Relaxed structures: Li2PbSi

Hydrostatic pressure was applied to Li2PbSi. The atoms and the lattice relaxed at each pressure.

Li2PbSi (P63/mmc), at 0.5 GPa, relaxed in PBEsol:
{"group": "P6_3/mmc", "cell": {"a": 4.824, "c": 8.486}, "sites": [["Li", "4f", "1/3", "2/3", 0.5867], ["Pb", "2c", "1/3", "2/3", 0.25], ["Si", "2b", 0, 0, 0.25]]}

Li2PbSi (P63/mmc), at 1 GPa, relaxed in PBEsol:
{"group": "P6_3/mmc", "cell": {"a": 4.808, "c": 8.418}, "sites": [["Li", "4f", "1/3", "2/3", 0.5868], ["Pb", "2c", "1/3", "2/3", 0.25], ["Si", "2b", 0, 0, 0.25]]}

Li2PbSi (P63/mmc), at 2 GPa, relaxed in PBEsol:
{"group": "P6_3/mmc", "cell": {"a": 4.777, "c": 8.294}, "sites": [["Li", "4f", "1/3", "2/3", 0.587], ["Pb", "2c", "1/3", "2/3", 0.25], ["Si", "2b", 0, 0, 0.25]]}
